Crystal record: YZrSn (P4/nmm)

YZrSn was derived from YZrBi (P4/nmm) by replacing Bi by Sn.

How was it computed?
The geometry is from r2SCAN (our DFT code, 500 eV cutoff) under symmetry constraints. Values from the hybrid HSE06 (our DFT code), PBEsol (our DFT code) and the machine-learned potential SevenNet-0 follow a separate relaxation.

Computing times, on virtual CPUs of a shared Intel Xeon server
Method | k-points | One run
r2SCAN (our DFT code) | 8×8×4 | 2.3 min on 1 CPU
PBEsol (our DFT code) | 8×8×4 | 61 s on 1 CPU
r2SCAN+rVV10 (VASP) | 8×8×4 | not given
OFR2 (VASP) | 8×8×4 | not given
HSE06 (our DFT code) | 7×7×3 | 2.5 min on 2 CPUs
SevenNet-0 | n/a | under 1 s on 1 CPU
One run is the wall time to compute the 6-atom cell from scratch, at fixed geometry with those k-points, plus any analysis of its bands, orbitals and charges, which differs between methods.

HSE06 tends to make a metal's bands too wide and its moments too large, so a GGA is often nearer to measurement. The density of states is a broadened average over interpolated bands, and can be 20% or more from the value at the Fermi level itself.

What does the calculation predict?
Property | r2SCAN | HSE06 | PBEsol | SevenNet-0
Formation energy (eV/atom) | −0.724 | −0.731 | −0.680 | −0.637
Volume per atom (Å³) | 26.32 | 26.19 | 25.30 | 26.49
Bulk modulus (GPa) | n/a | 80 | 79 | 74
Density of states at E_F (states/eV per atom) | 0.66 | 0.52 | 0.87 | n/a
Shear modulus (GPa) | n/a | n/a | 34 | 17
Debye temperature from elasticity (K) | n/a | n/a | 258 | 188
Highest phonon at Γ (cm⁻¹) | 215 | 223 | 209 | 120

It has no band gap in r2SCAN, and the states at the Fermi level are mainly Zr d and Y d. It has none in HSE06 either.

What is known of its stability?
At 0 K, r2SCAN finds no imaginary vibration at the zone centre.

Where are the atoms?
The crystal is tetragonal (P4/nmm). Its primitive cell in fractional coordinates:
a, b, c = 4.38, 4.38, 8.232 Å; α, β, γ = 90°, 90°, 90°
Y 0.5 0 0.3393
Y 0 0.5 0.6607
Zr 0 0 0
Zr 0.5 0.5 0
Sn 0.5 0 0.7336
Sn 0 0.5 0.2664